Relaxed structures: PdCoIn4

In PdCoIn4, a fraction x of the Co atoms was replaced by Cu. Every composition used one cell of 12 atoms with 2 of these sites, and the atoms and the lattice relaxed.

PdCoIn4 (P4/mmm), relaxed in LDA (VASP):
{"group": "P4/mmm", "cell": {"a": 4.338, "c": 6.24}, "sites": [["Co", "1d", 0.5, 0.5, 0.5], ["In", "4i", 0, 0.5, 0.2628], ["Pd", "1a", 0, 0, 0]]}

PdCoIn4 (P4/mmm), relaxed in MS-B86bl (VASP):
{"group": "P4/mmm", "cell": {"a": 4.414, "c": 6.339}, "sites": [["Co", "1d", 0.5, 0.5, 0.5], ["In", "4i", 0, 0.5, 0.2622], ["Pd", "1a", 0, 0, 0]]}

PdCoIn4 (P4/mmm), relaxed in r2SCAN+rVV10 (our DFT code):
{"group": "P4/mmm", "cell": {"a": 4.389, "c": 6.309}, "sites": [["Co", "1d", 0.5, 0.5, 0.5], ["In", "4i", 0, 0.5, 0.2626], ["Pd", "1a", 0, 0, 0]]}

PdCoIn4 (P4/mmm), relaxed in HSE12s (our DFT code):
{"group": "P4/mmm", "cell": {"a": 4.397, "c": 6.36}, "sites": [["Co", "1d", 0.5, 0.5, 0.5], ["In", "4i", 0, 0.5, 0.2634], ["Pd", "1a", 0, 0, 0]]}

Pd2CoCuIn8 (I4/mmm), relaxed in PBEsol (our DFT code):
{"group": "I4/mmm", "cell": {"a": 6.26, "c": 12.577}, "sites": [["Co", "2a", 0, 0, 0], ["Cu", "2b", 0, 0, 0.5], ["In", "16m", 0.245, 0.245, 0.1209], ["Pd", "4d", 0, 0.5, 0.25]]}

Pd2CoCuIn8 (I4/mmm), relaxed in LDA (VASP):
{"group": "I4/mmm", "cell": {"a": 6.193, "c": 12.459}, "sites": [["Co", "2a", 0, 0, 0], ["Cu", "2b", 0, 0, 0.5], ["In", "16m", 0.2452, 0.2452, 0.1206], ["Pd", "4d", 0, 0.5, 0.25]]}

Pd2CoCuIn8 (I4/mmm), relaxed in MS-B86bl (VASP):
{"group": "I4/mmm", "cell": {"a": 6.302, "c": 12.655}, "sites": [["Co", "2a", 0, 0, 0], ["Cu", "2b", 0, 0, 0.5], ["In", "16m", 0.2448, 0.2448, 0.1211], ["Pd", "4d", 0, 0.5, 0.25]]}

Pd2CoCuIn8 (I4/mmm), relaxed in r2SCAN+rVV10 (our DFT code):
{"group": "I4/mmm", "cell": {"a": 6.263, "c": 12.601}, "sites": [["Co", "2a", 0, 0, 0], ["Cu", "2b", 0, 0, 0.5], ["In", "16m", 0.2451, 0.2451, 0.1208], ["Pd", "4d", 0, 0.5, 0.25]]}

Pd2CoCuIn8 (I4/mmm), relaxed in HSE06 (our DFT code):
{"group": "I4/mmm", "cell": {"a": 6.309, "c": 12.674}, "sites": [["Co", "2a", 0, 0, 0], ["Cu", "2b", 0, 0, 0.5], ["In", "16m", 0.2437, 0.2437, 0.121], ["Pd", "4d", 0, 0.5, 0.25]]}

Pd2CoCuIn8 (I4/mmm), relaxed in HSE12s (our DFT code):
{"group": "I4/mmm", "cell": {"a": 6.311, "c": 12.65}, "sites": [["Co", "2a", 0, 0, 0], ["Cu", "2b", 0, 0, 0.5], ["In", "16m", 0.2434, 0.2434, 0.1212], ["Pd", "4d", 0, 0.5, 0.25]]}

PdCuIn4 (P4/mmm), relaxed in PBEsol (our DFT code):
{"group": "P4/mmm", "cell": {"a": 4.48, "c": 6.254}, "sites": [["Cu", "1d", 0.5, 0.5, 0.5], ["In", "4i", 0, 0.5, 0.2539], ["Pd", "1a", 0, 0, 0]]}

PdCuIn4 (P4/mmm), relaxed in LDA (VASP):
{"group": "P4/mmm", "cell": {"a": 4.436, "c": 6.184}, "sites": [["Cu", "1d", 0.5, 0.5, 0.5], ["In", "4i", 0, 0.5, 0.2544], ["Pd", "1a", 0, 0, 0]]}

PdCuIn4 (P4/mmm), relaxed in r2SCAN+rVV10 (our DFT code):
{"group": "P4/mmm", "cell": {"a": 4.484, "c": 6.26}, "sites": [["Cu", "1d", 0.5, 0.5, 0.5], ["In", "4i", 0, 0.5, 0.2541], ["Pd", "1a", 0, 0, 0]]}

PdCuIn4 (P4/mmm), relaxed in HSE06 (our DFT code):
{"group": "P4/mmm", "cell": {"a": 4.526, "c": 6.311}, "sites": [["Cu", "1d", 0.5, 0.5, 0.5], ["In", "4i", 0, 0.5, 0.2523], ["Pd", "1a", 0, 0, 0]]}

PdCuIn4 (P4/mmm), relaxed in HSE12s (our DFT code):
{"group": "P4/mmm", "cell": {"a": 4.528, "c": 6.313}, "sites": [["Cu", "1d", 0.5, 0.5, 0.5], ["In", "4i", 0, 0.5, 0.2517], ["Pd", "1a", 0, 0, 0]]}
